Computed properties of GdAgOTe (P4/nmm)

GdAgOTe was modelled from GdCuOSe (P4/nmm) by replacing Cu by Ag, then replacing Se by Te.

PBEsol: plane-wave DFT (our DFT code), gave the structure
HSE06: hybrid DFT (our DFT code), relaxed for itself
PBEsol+U+SOC: plane-wave DFT (VASP; U = 6 eV on Gd f), at the PBEsol geometry

Computing times, on virtual CPUs of a shared AMD EPYC server
Method | k-points | One run
PBEsol (our DFT code) | 7×7×3 | 36 s on 1 CPU
PBEsol+U+SOC (VASP) | 7×7×3 | not given
r2SCAN (our DFT code) | 7×7×3 | 40 s on 1 CPU
rMS-RPBEl (VASP) | 7×7×3 | not given
DD-r2SCANH (our DFT code) | 4×4×2 | 90 s on 2 CPUs
HSE06 (our DFT code) | 4×4×2 | 74 s on 2 CPUs
One run is the wall time to compute the 8-atom cell from scratch, at fixed geometry with those k-points, plus any analysis of its bands, orbitals and charges, which differs between methods. One run of DD-r2SCANH (our DFT code) leaves out the run for its permittivity. Semilocal runs correct the energies, forces and stresses of HSE06 (our DFT code) for a coarse k-mesh, and a single run's time leaves them out.

PBEsol: Without U the 4f levels lie too near the Fermi level. HSE06: An open 4f shell can settle in one of several states, which need not be the lowest. PBEsol+U+SOC: An open 4f shell can settle in one of several states; the spins' axis needn't be the easy one; the orbital moments and any gap depend on which of an open shell's states the run finds, which needn't be the lowest. The HSE06 k-mesh is coarse, which can put its gap about 0.05 eV off. Bulk GdAgOTe was computed with parallel spins. At its relaxed geometry under PBEsol, the lower of two antiparallel starts ends within 15 meV per magnetic atom, so the true order is left open.

The crystal is tetragonal (P4/nmm). Its primitive cell in POSCAR format:
GdAgOTe
1.0
4.0374 0 0
0 4.0374 0
0 0 9.7931
O Ag Te Gd
2 2 2 2
Direct
0 0 0.5
0.5 0.5 0.5
0 0 0
0.5 0.5 0
0.5 0 0.7923
0 0.5 0.2077
0.5 0 0.3894
0 0.5 0.6106

Property | PBEsol | HSE06 | PBEsol+U+SOC
Band gap (eV) | 0.84 | 2.12 | 1.03
Formation energy (eV/atom) | −1.869 | −1.953 | n/a
Spin moment per atom (μB) | 1.75 | 1.75 | 1.74
Volume per atom (Å³) | 19.95 | 20.84 | n/a
Bulk modulus (GPa) | 77 | 73 | n/a

In PBEsol the valence edge is mainly Te p; the conduction edge is mainly Gd f.

At 0 K, PBEsol finds no imaginary vibration at the zone centre.